Relaxed structures: Sr2FeI6

In Sr2FeI6, every Sr atom was replaced by Ca, Ba or Pb. Each began in the structure of Sr2FeI6, and the atoms and the lattice relaxed within its symmetry.

Sr2FeI6 (Fm-3m), unstable to distortion according to a learned potential, relaxed in PBE (CP2K):
{"group": "Fm-3m", "cell": {"a": 10.924}, "sites": [["Fe", "4a", 0, 0, 0], ["I", "24e", 0, 0, 0.2416], ["Sr", "8c", 0.25, 0.25, 0.25]]}

Ca2FeI6 (Fm-3m), unstable to distortion according to a learned potential, relaxed in PBE (CP2K):
{"group": "Fm-3m", "cell": {"a": 10.807}, "sites": [["Ca", "8c", 0.25, 0.25, 0.25], ["Fe", "4a", 0, 0, 0], ["I", "24e", 0, 0, 0.2425]]}

Ba2FeI6 (Fm-3m), unstable to distortion according to a learned potential, relaxed in PBE (CP2K):
{"group": "Fm-3m", "cell": {"a": 11.085}, "sites": [["Ba", "8c", 0.25, 0.25, 0.25], ["Fe", "4a", 0, 0, 0], ["I", "24e", 0, 0, 0.2403]]}

Pb2FeI6 (Fm-3m), unstable to distortion according to a learned potential, relaxed in PBE (CP2K):
{"group": "Fm-3m", "cell": {"a": 10.816}, "sites": [["Fe", "4a", 0, 0, 0], ["I", "24e", 0, 0, 0.2412], ["Pb", "8c", 0.25, 0.25, 0.25]]}

Ca2FeI6 (Fm-3m), held on the lattice of Sr2FeI6, relaxed in PBE (CP2K):
{"group": "Fm-3m", "cell": {"a": 10.926}, "sites": [["Ca", "8c", 0.25, 0.25, 0.25], ["Fe", "4a", 0, 0, 0], ["I", "24e", 0, 0, 0.2411]]}
